Relaxed structures: Sr2CuP2O8

One point defect at a time was put into Sr2CuP2O8: O vacancy (site 1 of 3); P vacancy; O interstitial. The perfect cell has 26 atoms. Its lattice was held, and the atoms relaxed.

A neutral O vacancy (site 1 of 3) in Sr2CuP2O8 (C2/m), 26-atom cell, spin-polarized, not the ground state, relaxed in r2SCAN:
25
Lattice="-5.7692 -2.5403 0.0028 -3.9008 2.5403 -6.3028 1.8684 -5.0805 -6.3056" pbc="T T T"
O -5.351 -2.574 -10.309
O -3.897 -5.09 -8.428
O -3.84 0.012 -8.396
Sr -1.438 -5.178 -8.05
Sr -7.166 -2.448 -8.049
P -5.258 -5.082 -7.7
P -5.137 0.004 -7.619
O -5.309 -3.823 -6.724
O 0.443 -3.802 -6.733
O -5.272 -1.237 -6.687
O -5.286 1.242 -6.685
Cu -3.913 -7.602 -6.306
Cu -3.905 -2.559 -6.288
O -2.51 -6.33 -5.916
O -2.519 -3.846 -5.883
O -8.257 -1.287 -5.917
O -2.5 -1.238 -5.888
P -2.648 -5.1 -4.966
P -2.611 0.019 -4.975
Sr -6.333 0.002 -4.562
Sr -0.629 -2.541 -4.544
O -3.951 -5.126 -4.192
O -3.911 0.045 -4.188
O -1.41 0.031 -4.02
O -2.447 -2.541 -2.267

A neutral O vacancy (site 1 of 3) in Sr2CuP2O8 (C2/m), 26-atom cell, spin-polarized, not the ground state, relaxed in PBEsol:
25
Lattice="-5.7468 -2.5357 0.0036 -3.8848 2.5357 -6.2791 1.8619 -5.0715 -6.2826" pbc="T T T"
O -5.326 -2.578 -10.251
O -3.877 -5.084 -8.42
O -3.815 0.014 -8.374
Sr -1.436 -5.19 -8.019
Sr -7.143 -2.425 -8.016
P -5.229 -5.071 -7.67
P -5.118 0.004 -7.593
O -5.298 -3.806 -6.705
O 0.423 -3.804 -6.716
O -5.26 -1.241 -6.654
O -5.281 1.246 -6.653
Cu 1.848 -5.058 -6.283
Cu -3.883 -2.549 -6.261
O -2.494 -6.324 -5.905
O -2.497 -3.835 -5.868
O -8.205 -1.277 -5.898
O -2.466 -1.239 -5.867
P -2.64 -5.093 -4.944
P -2.591 0.022 -4.947
Sr -6.303 0.003 -4.562
Sr -0.634 -2.538 -4.525
O -3.952 -5.117 -4.171
O -3.901 0.048 -4.162
O -1.39 0.038 -3.979
O -2.45 -2.538 -2.27

A neutral O vacancy (site 1 of 3) in Sr2CuP2O8 (C2/m), 26-atom cell, spin-polarized, not the ground state, relaxed in HSE06:
25
Lattice="-5.775 -2.5433 0.0076 -3.8995 2.5433 -6.3418 1.8755 -5.0866 -6.3494" pbc="T T T"
O -5.331 -2.573 -10.391
O -3.893 -5.099 -8.474
O -3.851 0.013 -8.459
Sr -1.443 -5.177 -8.09
Sr -7.171 -2.457 -8.092
P -5.268 -5.09 -7.765
P -5.139 0.006 -7.669
O -5.302 -3.836 -6.772
O 0.461 -3.798 -6.778
O -5.262 -1.236 -6.741
O -5.272 1.24 -6.734
Cu -3.914 -7.604 -6.35
Cu -3.911 -2.569 -6.335
O -2.514 -6.335 -5.934
O -2.529 -3.85 -5.9
O -8.287 -1.291 -5.947
O -2.528 -1.24 -5.921
P -2.64 -5.105 -4.988
P -2.616 0.018 -5.01
Sr -0.603 -2.542 -4.59
Sr -6.325 0 -4.569
O -3.931 -5.133 -4.198
O -3.896 0.047 -4.198
O -1.393 0.027 -4.092
O -2.459 -2.54 -2.257

A neutral P vacancy in Sr2CuP2O8 (C2/m), 26-atom cell, spin-polarized, not the ground state, relaxed in r2SCAN:
25
Lattice="-5.7692 -2.5403 0.0028 -3.9008 2.5403 -6.3028 1.8684 -5.0805 -6.3056" pbc="T T T"
O -5.263 -2.508 -10.425
O -6.63 -5.071 -9.065
O -3.807 -0.054 -8.373
Sr -7.093 -2.679 -8.159
Sr -1.158 -4.928 -8.106
P -5.126 -0.024 -7.616
O -4.657 -5.073 -7.467
O -5.165 -3.903 -6.825
O 0.626 -3.694 -6.777
O -5.282 -1.271 -6.672
O -5.241 1.256 -6.707
Cu -3.854 -2.569 -6.337
O -2.439 -6.312 -5.986
O -2.411 -3.83 -6.034
O -2.515 -1.251 -5.856
O -8.31 -1.307 -5.824
P -2.57 -5.052 -5.072
P -2.685 -0.02 -4.92
Sr -0.581 -2.522 -4.533
Sr -6.507 -0.012 -4.502
O -3.877 -5.004 -4.306
O -3.995 -0.049 -4.132
O -1.471 -0.024 -3.966
O -2.413 -2.555 -2.276
Cu -5.713 -2.511 -0.008

A neutral P vacancy in Sr2CuP2O8 (C2/m), 26-atom cell, spin-polarized, not the ground state, relaxed in PBEsol (doubtful):
25
Lattice="-5.7468 -2.5357 0.0036 -3.8848 2.5357 -6.2791 1.8619 -5.0715 -6.2826" pbc="T T T"
O -5.225 -2.492 -10.422
O -6.417 -5.056 -8.994
O -3.748 -0.074 -8.338
Sr -7.037 -2.735 -8.158
Sr -1.095 -4.844 -8.115
P -5.087 -0.029 -7.603
O -4.84 -5.051 -7.394
O -5.203 -3.896 -6.685
O -5.222 1.269 -6.705
O 0.585 -3.678 -6.646
O -5.272 -1.274 -6.646
Cu -3.856 -2.557 -6.299
O -2.428 -3.824 -6.06
O -2.434 -6.307 -6.002
O -8.26 -1.304 -5.827
O -2.496 -1.266 -5.841
P -2.569 -5.045 -5.076
P -2.67 -0.02 -4.91
Sr -0.608 -2.523 -4.464
Sr -6.491 -0.004 -4.513
O -3.87 -5.005 -4.286
O -3.984 -0.035 -4.114
O -1.446 -0.029 -3.957
O -2.371 -2.562 -2.319
Cu -5.692 -2.514 -0.007

A neutral O interstitial in Sr2CuP2O8 (C2/m), 26-atom cell, spin-polarized, not the ground state, relaxed in r2SCAN:
27
Lattice="-5.7692 -2.5403 0.0028 -3.9008 2.5403 -6.3028 1.8684 -5.0805 -6.3056" pbc="T T T"
O -5.277 -2.518 -10.344
O -6.347 -5.063 -8.568
O -3.843 -5.006 -8.405
O -3.756 -0.111 -8.414
Sr -1.422 -5.095 -8.095
Sr -7.138 -2.504 -8.077
P -5.138 -5.06 -7.632
P -5.006 -0.029 -7.602
O -5.227 1.249 -6.789
O -5.273 -3.827 -6.673
O 0.539 -3.78 -6.717
O -5.275 -1.232 -6.687
Cu -3.87 -2.56 -6.285
O -2.475 -6.32 -5.874
O -2.465 -3.829 -5.926
O -8.277 -1.306 -5.877
O -2.505 -1.254 -5.91
P -2.594 -5.06 -4.97
P -2.65 -0.016 -4.965
Sr -0.549 -2.531 -4.588
Sr -6.418 -0.013 -4.507
O -3.896 -5.035 -4.204
O -3.969 -0.021 -4.227
O -1.453 -0.023 -4.007
O -2.196 -2.597 -2.49
O -3.58 -2.527 -1.966
Cu -5.695 -2.518 -0.046

A neutral O interstitial in Sr2CuP2O8 (C2/m), 26-atom cell, spin-polarized, not the ground state, relaxed in PBEsol:
27
Lattice="-5.7468 -2.5357 0.0036 -3.8848 2.5357 -6.2791 1.8619 -5.0715 -6.2826" pbc="T T T"
O -5.238 -2.512 -10.303
O -6.338 -5.054 -8.55
O -3.821 -5.004 -8.386
O -3.726 -0.111 -8.392
Sr -1.422 -5.098 -8.062
Sr -7.108 -2.485 -8.041
P -5.123 -5.052 -7.61
P -4.979 -0.028 -7.571
O -5.218 1.255 -6.754
O 0.521 -3.779 -6.683
O -5.262 -3.811 -6.646
O -5.259 -1.235 -6.646
Cu -3.853 -2.557 -6.267
O -2.461 -6.318 -5.856
O -2.444 -3.816 -5.918
O -8.239 -1.296 -5.859
O -2.483 -1.259 -5.898
P -2.583 -5.048 -4.949
P -2.641 -0.019 -4.943
Sr -0.544 -2.524 -4.577
Sr -6.398 -0.015 -4.491
O -3.889 -5.014 -4.177
O -3.966 -0.028 -4.201
O -1.437 -0.024 -3.983
O -2.184 -2.599 -2.494
O -3.549 -2.521 -1.949
Cu -5.682 -2.513 -0.039

A neutral O interstitial in Sr2CuP2O8 (C2/m), 26-atom cell, spin-polarized, not the ground state, relaxed in HSE06:
27
Lattice="-5.775 -2.5433 0.0076 -3.8995 2.5433 -6.3418 1.8755 -5.0866 -6.3494" pbc="T T T"
O -5.271 -2.525 -10.423
O -6.355 -5.066 -8.6
O -3.856 -5.012 -8.46
O -3.748 -0.124 -8.47
Sr -1.432 -5.094 -8.151
Sr -7.144 -2.505 -8.129
P -5.143 -5.064 -7.673
P -4.997 -0.031 -7.66
O -5.213 1.253 -6.864
O 0.55 -3.778 -6.766
O -5.268 -3.834 -6.718
O -5.264 -1.226 -6.739
Cu -3.87 -2.563 -6.319
O -2.473 -3.841 -5.953
O -2.479 -6.328 -5.902
O -8.29 -1.312 -5.901
O -2.516 -1.253 -5.923
P -2.59 -5.071 -5.001
P -2.653 -0.012 -4.99
Sr -0.54 -2.538 -4.618
Sr -6.421 -0.014 -4.522
O -3.887 -5.048 -4.226
O -3.969 -0.007 -4.248
O -1.459 -0.016 -4.035
O -2.188 -2.614 -2.5
O -3.55 -2.524 -2
Cu -5.703 -2.521 -0.039
